Crystal record: SnSc2Te4 (R3m)

This crystal was derived from GeSb2Te4 (I-4m2) by replacing Sb by Sc, then replacing Ge by Sn, then relaxing it anew from a structure of space group R3m.

The geometry is from rev-vdW-DF2 (VASP, 450 eV cutoff) under symmetry constraints.

Computing times, on virtual CPUs of a shared Intel Xeon server
Method | k-points | One run
rev-vdW-DF2 (VASP) | 10×10×10 | 2.6 min on 12 CPUs
HSEsol (VASP) | 5×5×5 | 11 min on 16 CPUs
One run is the wall time to compute the 7-atom cell from scratch, at fixed geometry with those k-points, plus any analysis of its bands, orbitals and charges, which differs between methods.

The density of states is a broadened average over interpolated bands, and can be 20% or more from the value at the Fermi level itself.

The crystal is trigonal (R3m). Its primitive cell in extended XYZ format, in Å:
7
Lattice="2.068 3.5819 0 -2.068 3.5819 0 0 -2.3879 14.3874" pbc="T T T"
Sn 0 2.388 10.218
Sc 0 2.388 3.872
Sc 0 0 0.172
Te 0 4.776 8.52
Te 0 0 5.42
Te 0 4.776 1.998
Te 0 0 12.963

Method | Formation energy (eV/atom) | Volume per atom (Å³) | Density of states at E_F (states/eV per atom)
rev-vdW-DF2 | −0.919 | 30.45 | 0.22

It has no band gap in rev-vdW-DF2, and the states at the Fermi level are mainly Sc d and Te p.